IrAlO4 (I41md)

The starting structure is a calculated one from the Alexandria database (agm002364041).

Method
The geometry is from r2SCAN (our DFT code, 500 eV cutoff) under symmetry constraints. Values from the hybrid HSE06 (our DFT code) and PBEsol (our DFT code) follow a separate relaxation.

Computing times, on virtual CPUs of a shared AMD EPYC server
Method | k-points | One run
r2SCAN (our DFT code) | 7×7×7 | 45 s on 1 CPU
PBEsol (our DFT code) | 7×7×7 | 39 s on 1 CPU
r2SCAN+D3(BJ)-ATM+SOC (our DFT code) | 7×7×7 | 91 s on 1 CPU
rMS-RPBEl (VASP) | 7×7×7 | not given
HSE06 (our DFT code) | 7×7×7 | 65 s on 6 CPUs
One run is the wall time to compute the 12-atom cell from scratch, at fixed geometry with those k-points, plus any analysis of its bands, orbitals and charges, which differs between methods.

HSE06 tends to make a metal's bands too wide and its moments too large, so a GGA is often nearer to measurement. The density of states is a broadened average over interpolated bands, and can be 20% or more from the value at the Fermi level itself.

Properties
Formation energy (eV/atom): r2SCAN gives −1.878, HSE06 gives −1.652, PBEsol gives −1.778
Volume per atom (Å³): r2SCAN gives 9.73, HSE06 gives 9.63, PBEsol gives 9.72
Bulk modulus (GPa): HSE06 gives 266, PBEsol gives 252
Density of states within 0.4 eV of E_F (states/eV per atom): r2SCAN gives 0.30, HSE06 gives 0.16, PBEsol gives 0.33
Shear modulus (GPa): HSE06 gives 135, PBEsol gives 121
Debye temperature from elasticity (K): HSE06 gives 634, PBEsol gives 604

It has no band gap in r2SCAN, and the states at the Fermi level are mainly O p and Ir d. It has none in HSE06 either.

Stability
At 0 K, r2SCAN finds no imaginary vibration in a supercell of 96 atoms.

Structure
The crystal is tetragonal (I41md). Its primitive cell in POSCAR format:
IrAlO4
1.0
-3.1277 3.1277 2.9827
3.1277 -3.1277 2.9827
3.1277 3.1277 -2.9827
O Al Ir
8 2 2
Direct
0.6897 0.495 0.1946
0.245 0.5504 0.3054
0.3004 0.495 0.8054
0.245 0.9397 0.6946
0.1802 0.9811 0.199
0.7311 0.0321 0.301
0.7821 0.9811 0.801
0.7311 0.4302 0.699
0.7497 0.7497 0
0.4997 0.9997 0.5
0.2353 0.2353 0
0.9853 0.4853 0.5